Relaxed structures: BeAu2F4

In BeAu2F4, every Au atom was replaced by Li or Na. Each began in the structure of BeAu2F4, and the atoms and the lattice relaxed within its symmetry.

BeAu2F4 (I-42m), unstable to distortion according to a learned potential, relaxed in PBEsol (VASP):
{"group": "I-42m", "cell": {"a": 6.053, "c": 5.413}, "sites": [["Au", "4c", 0, 0.5, 0], ["Be", "2a", 0, 0, 0], ["F", "8i", 0.1558, 0.1558, 0.8494]]}

BeLi2F4 (I-42m), relaxed in r2SCAN (VASP):
{"group": "I-42m", "cell": {"a": 4.881, "c": 5.826}, "sites": [["Be", "2a", 0, 0, 0], ["F", "8i", 0.1955, 0.1955, 0.8678], ["Li", "4c", 0, 0.5, 0]]}

BeLi2F4 (I-42m), relaxed in PBEsol (VASP):
{"group": "I-42m", "cell": {"a": 4.908, "c": 6.033}, "sites": [["Be", "2a", 0, 0, 0], ["F", "8i", 0.1955, 0.1955, 0.8728], ["Li", "4c", 0, 0.5, 0]]}

BeNa2F4 (I-42m), unstable to distortion according to a learned potential, relaxed in PBEsol (VASP):
{"group": "I-42m", "cell": {"a": 5.523, "c": 5.888}, "sites": [["Be", "2a", 0, 0, 0], ["F", "8i", 0.165, 0.165, 0.8493], ["Na", "4c", 0, 0.5, 0]]}
